Relaxed structures: CsK2CoO2

One point defect at a time was put into CsK2CoO2: O vacancy; Cs vacancy; Cs interstitial. The perfect cell has 30 atoms. Its lattice was held, and the atoms relaxed.

A neutral O vacancy in CsK2CoO2 (I4/mmm), 30-atom cell, spin-polarized, relaxed in r2SCAN:
{"group": "I4", "cell": {"a": 11.779, "c": 9.721}, "sites": [["Co", "2a", 0, 0, 0.5149], ["Co", "8c", 0.0974, 0.2977, 0.0008], ["Cs", "2a", 0, 0, 0.99], ["Cs", "8c", 0.0961, 0.3006, 0.4977], ["K", "4b", 0, 0.5, 0.2495], ["K", "8c", 0.1021, 0.7979, 0.7481], ["K", "8c", 0.1056, 0.7916, 0.2476], ["O", "2a", 0, 0, 0.6921], ["O", "8c", 0.0969, 0.2964, 0.1809], ["O", "8c", 0.097, 0.3, 0.8208]]}

A neutral O vacancy in CsK2CoO2 (I4/mmm), 30-atom cell, spin-polarized, relaxed in PBEsol:
{"group": "I4", "cell": {"a": 11.707, "c": 9.605}, "sites": [["Co", "2a", 0, 0, 0.5149], ["Co", "8c", 0.0979, 0.2985, 0.0005], ["Cs", "2a", 0, 0, 0.9882], ["Cs", "8c", 0.0944, 0.2974, 0.4983], ["K", "4b", 0, 0.5, 0.2488], ["K", "8c", 0.1021, 0.7974, 0.751], ["K", "8c", 0.1048, 0.7928, 0.2456], ["O", "2a", 0, 0, 0.6938], ["O", "8c", 0.0976, 0.2975, 0.1808], ["O", "8c", 0.0982, 0.3003, 0.8203]]}

A neutral Cs vacancy in CsK2CoO2 (I4/mmm), 30-atom cell, spin-polarized, relaxed in r2SCAN:
{"group": "I4/m", "cell": {"a": 11.779, "c": 9.721}, "sites": [["Co", "2b", 0, 0, 0.5], ["Co", "8h", 0.108, 0.3081, 0], ["Cs", "8h", 0.0941, 0.2847, 0.5], ["K", "4d", 0, 0.5, 0.25], ["K", "16i", 0.0935, 0.8076, 0.2229], ["O", "4e", 0, 0, 0.3221], ["O", "16i", 0.1101, 0.3074, 0.1784]]}

A neutral Cs vacancy in CsK2CoO2 (I4/mmm), 30-atom cell, spin-polarized, relaxed in PBEsol:
{"group": "I4/m", "cell": {"a": 11.707, "c": 9.605}, "sites": [["Co", "2b", 0, 0, 0.5], ["Co", "8h", 0.1093, 0.3091, 0], ["Cs", "8h", 0.0926, 0.2827, 0.5], ["K", "4d", 0, 0.5, 0.25], ["K", "16i", 0.0937, 0.8073, 0.2209], ["O", "4e", 0, 0, 0.3209], ["O", "16i", 0.1103, 0.3073, 0.1796]]}

A neutral Cs vacancy in CsK2CoO2 (I4/mmm), 30-atom cell, spin-polarized, relaxed in r2SCAN+rVV10:
{"group": "I4/m", "cell": {"a": 11.674, "c": 9.66}, "sites": [["Co", "2b", 0, 0, 0.5], ["Co", "8h", 0.1085, 0.3084, 0], ["Cs", "8h", 0.0943, 0.2847, 0.5], ["K", "4d", 0, 0.5, 0.25], ["K", "16i", 0.0931, 0.8075, 0.2222], ["O", "4e", 0, 0, 0.3213], ["O", "16i", 0.1109, 0.3078, 0.1792]]}

A neutral Cs interstitial in CsK2CoO2 (I4/mmm), 30-atom cell, spin-polarized, relaxed in r2SCAN:
31
Lattice="2.6338 -7.9015 4.8605 -2.6338 7.9015 4.8605 -7.9015 -2.6338 4.8605" pbc="T T T"
K -2.56 -0.119 2.411
K 0.016 -2.809 2.927
O -0.006 -0.077 3.113
Co -0.097 -5.378 4.861
Cs -2.912 -2.645 4.861
Co -0.005 -0.078 4.861
Co -5.114 0.056 4.861
Cs -2.889 2.434 4.861
Cs -2.725 6.174 4.861
O 0.057 -5.422 6.604
O -5.323 -5.272 6.604
O -0.006 -0.077 6.608
O -5.279 -0.007 6.604
O -5.266 5.112 6.604
K 0.016 -2.809 6.794
K -2.632 -5.346 7.155
K -5.35 -2.681 7.283
K -2.56 -0.119 7.31
K -5.265 2.555 7.426
K -7.92 0.021 7.772
O -2.645 -7.908 7.977
O -2.632 -2.79 7.978
O -2.577 2.48 7.978
O -7.957 2.629 7.978
Cs -5.181 -9.024 9.721
Cs -4.998 -5.265 9.721
Co -2.802 -2.855 9.721
Cs -5.007 -0.144 9.721
Co -7.799 2.586 9.721
K -7.92 0.021 11.67
K -5.35 -2.681 12.159

A neutral Cs interstitial in CsK2CoO2 (I4/mmm), 30-atom cell, spin-polarized, relaxed in PBEsol:
31
Lattice="2.6178 -7.8533 4.8025 -2.6178 7.8533 4.8025 -7.8533 -2.6178 4.8025" pbc="T T T"
K -2.547 -0.119 2.405
K 0.027 -2.799 2.926
O -0.005 -0.077 3.066
Co -0.102 -5.352 4.802
Cs -2.915 -2.625 4.802
Co -0.006 -0.078 4.802
Co -5.107 0.032 4.802
Cs -2.943 2.44 4.802
Cs -2.657 6.14 4.802
O 0.066 -5.406 6.542
O -5.301 -5.225 6.541
O -0.005 -0.077 6.539
O -5.266 -0.02 6.543
O -5.212 5.094 6.543
K 0.027 -2.799 6.679
K -2.616 -5.314 7.044
K -5.313 -2.664 7.219
K -2.547 -0.119 7.2
K -5.234 2.539 7.363
K -7.886 0.025 7.714
O -2.648 -7.873 7.864
O -2.594 -2.76 7.865
O -2.552 2.447 7.865
O -7.918 2.629 7.866
Cs -5.199 -8.966 9.605
Cs -4.902 -5.247 9.605
Co -2.759 -2.813 9.605
Cs -4.957 -0.148 9.605
Co -7.745 2.575 9.605
K -7.886 0.025 11.496
K -5.313 -2.664 11.991

A neutral Cs interstitial in CsK2CoO2 (I4/mmm), 30-atom cell, spin-polarized, relaxed in r2SCAN+rVV10:
31
Lattice="2.6104 -7.8313 4.83 -2.6104 7.8313 4.83 -7.8313 -2.6104 4.83" pbc="T T T"
K -2.542 -0.121 2.397
K 0.015 -2.783 2.904
O -0.005 -0.078 3.084
Co -0.102 -5.334 4.83
Cs -2.874 -2.626 4.83
Co -0.004 -0.079 4.83
Co -5.062 0.057 4.83
Cs -2.858 2.425 4.83
Cs -2.703 6.13 4.83
O 0.058 -5.377 6.571
O -5.28 -5.224 6.571
O -0.005 -0.078 6.576
O -5.236 -0.007 6.571
O -5.213 5.064 6.571
K 0.015 -2.783 6.756
K -2.61 -5.301 7.111
K -5.295 -2.654 7.234
K -2.542 -0.121 7.263
K -5.22 2.53 7.379
K -7.849 0.016 7.725
O -2.625 -7.838 7.919
O -2.603 -2.767 7.919
O -2.552 2.454 7.919
O -7.891 2.608 7.919
Cs -5.135 -8.931 9.66
Cs -4.967 -5.218 9.66
Co -2.779 -2.833 9.66
Cs -4.969 -0.144 9.66
Co -7.729 2.565 9.66
K -7.849 0.016 11.595
K -5.295 -2.654 12.086
